Relaxed structures: PtSe2

In PtSe2, one Pt atom in 9 was replaced by Ti, Ga or In. All runs used one cell of 27 atoms, in which the atoms and the lattice relaxed.

Ti substituting for Pt in PtSe2 (P-3m1), 1 in 9, relaxed in r2SCAN+D3(BJ) (VASP):
27
Lattice="5.5192 3.2055 -5.5445 5.5242 -3.1894 5.5619 -0.0165 -6.3825 -5.5445" pbc="T T T"
Se 1.85 -5.276 -7.006
Se 5.492 1.032 -7.006
Se 5.467 -5.325 -6.853
Se 3.651 -2.111 -6.901
Se 7.343 -2.076 -6.853
Se 9.242 -5.339 -6.809
Pt 5.495 -3.175 -5.562
Pt 3.612 -6.369 -5.527
Pt 7.346 -6.368 -5.526
Pt 9.186 -3.182 -5.526
Pt 7.319 0.052 -5.527
Se 3.646 -4.226 -4.238
Se 7.334 -4.237 -4.221
Se 5.48 -1.049 -4.238
Se 5.486 -5.301 -1.307
Se 3.655 -2.113 -1.295
Se 7.331 -2.105 -1.307
Pt 7.334 -6.372 -0.014
Pt 5.494 -3.175 0.027
Pt 9.183 -3.17 -0.014
Ti 0.256 -0.15 -0.002
Se 5.505 -7.471 1.336
Se 3.634 -4.237 1.341
Se 7.355 -4.249 1.316
Se 5.484 -1.033 1.341
Se 9.221 -1.036 1.336
Se 1.909 -1.105 1.554

Ti substituting for Pt in PtSe2 (P-3m1), 1 in 9, relaxed in rev-vdW-DF2 (VASP):
27
Lattice="5.5946 3.2577 -5.2068 5.5969 -3.2314 5.2261 -0.024 -6.4739 -5.2068" pbc="T T T"
Se 1.847 -5.344 -6.679
Se 5.549 1.068 -6.679
Se 3.694 -2.136 -6.558
Se 5.528 -5.396 -6.508
Se 7.435 -2.094 -6.508
Se 9.42 -5.441 -6.437
Pt 3.627 -6.453 -5.182
Pt 7.447 -6.452 -5.189
Pt 5.561 -3.214 -5.22
Pt 9.308 -3.227 -5.189
Pt 7.399 0.081 -5.182
Se 3.68 -4.279 -3.897
Se 7.434 -4.295 -3.888
Se 5.543 -1.052 -3.897
Se 5.547 -5.371 -1.306
Se 3.683 -2.129 -1.291
Se 7.423 -2.123 -1.306
Pt 7.422 -6.454 -0.016
Pt 5.555 -3.21 0.026
Pt 9.297 -3.205 -0.016
Ti 0.326 -0.191 -0.009
Se 5.581 -7.626 1.308
Se 3.67 -4.292 1.336
Se 7.44 -4.298 1.315
Se 5.549 -1.036 1.336
Se 9.392 -1.025 1.308
Se 1.921 -1.112 1.605

Ga substituting for Pt in PtSe2 (P-3m1), 1 in 9, relaxed in r2SCAN+D3(BJ) (VASP):
{"group": "R-3m", "cell": {"a": 11.174, "c": 15.742}, "sites": [["Ga", "3a", 0, 0, 0], ["Pt", "6c", 0, 0, 0.3326], ["Pt", "18f", 0, 0.3328, 0], ["Se", "18h", 0.1076, 0.5538, 0.5822], ["Se", "18h", 0.1107, 0.5553, 0.9169], ["Se", "18h", 0.111, 0.5555, 0.2516]]}

Ga substituting for Pt in PtSe2 (P-3m1), 1 in 9, relaxed in rev-vdW-DF2 (VASP):
{"group": "R-3m", "cell": {"a": 11.31, "c": 15.238}, "sites": [["Ga", "3a", 0, 0, 0], ["Pt", "6c", 0, 0, 0.3326], ["Pt", "18f", 0, 0.3331, 0], ["Se", "18h", 0.1076, 0.5538, 0.5791], ["Se", "18h", 0.1108, 0.5554, 0.9139], ["Se", "18h", 0.1111, 0.2222, 0.5819]]}

In substituting for Pt in PtSe2 (P-3m1), 1 in 9, relaxed in r2SCAN+D3(BJ) (VASP):
{"group": "R-3m", "cell": {"a": 11.236, "c": 16.085}, "sites": [["In", "3a", 0, 0, 0], ["Pt", "6c", 0, 0, 0.3326], ["Pt", "18f", 0, 0.3354, 0], ["Se", "18h", 0.0958, 0.5479, 0.5821], ["Se", "18h", 0.1106, 0.2213, 0.5866], ["Se", "18h", 0.1109, 0.2218, 0.2519]]}
